Computed properties of Mg4SSe2Te (C2/m)

Mg4SSe2Te was built from Pb4SSe2Te (C2/m; itself made from Pb2SeTe by substitution) by replacing Pb by Sn, then replacing Sn by Mg.

How was it computed?
r2SCAN: meta-GGA DFT (our DFT code), gave the structure
HSE06: hybrid DFT (our DFT code), relaxed for itself
PBEsol: plane-wave DFT (our DFT code), relaxed for itself

Computing times, on virtual CPUs of a shared AMD EPYC server
Method | k-points | One run
r2SCAN (our DFT code) | 9×9×5 | 2.2 min on 1 CPU
PBEsol (our DFT code) | 9×9×5 | 76 s on 1 CPU
LMBJ (VASP) | 9×9×5 | not given
r2SCAN0 (VASP) | 5×5×3 | not given
HSE06 (our DFT code) | 9×9×5 | 71 s on 8 CPUs
One run is the wall time to compute the 8-atom cell from scratch, at fixed geometry with those k-points, plus any analysis of its bands, orbitals and charges, which differs between methods.

Spin-orbit coupling is left out of the properties listed below, though the crystal holds Te. The formation energy's elemental references include the S8 molecule.

Where are the atoms?
The crystal is monoclinic (C2/m). Its primitive cell in fractional coordinates:
a, b, c = 6.766, 6.766, 6.819 Å; α, β, γ = 99.77°, 99.77°, 33.6°
S 0 0 0.5
Se 0.751 0.751 0.7437
Se 0.249 0.249 0.2563
Te 0.5 0.5 0
Mg 0.6209 0.6209 0.3946
Mg 0.3791 0.3791 0.6054
Mg 0.1312 0.1312 0.8512
Mg 0.8688 0.8688 0.1488

What does the calculation predict?
Property | r2SCAN | HSE06 | PBEsol
Band gap (eV) | 1.65 | 1.79 | 1.02
Formation energy (eV/atom) | −1.358 | −1.302 | −1.176
Volume per atom (Å³) | 21.25 | 21.12 | 20.90
Bulk modulus (GPa) | n/a | n/a | 61

In r2SCAN the gap is nearly direct; the valence edge is mainly Te p; the conduction edge is mainly Mg s. r2SCAN0 typically makes a semiconductor's gap 0.7 eV too wide. The hybrid r2SCAN0 in the program VASP disagrees on the band gap, giving 2.85 eV. Local-orbital PBEsol in the program CP2K has no result, as its relaxation didn't settle in 14 steps.

What is known of its stability?
At 0 K, r2SCAN finds no imaginary vibration at the zone centre.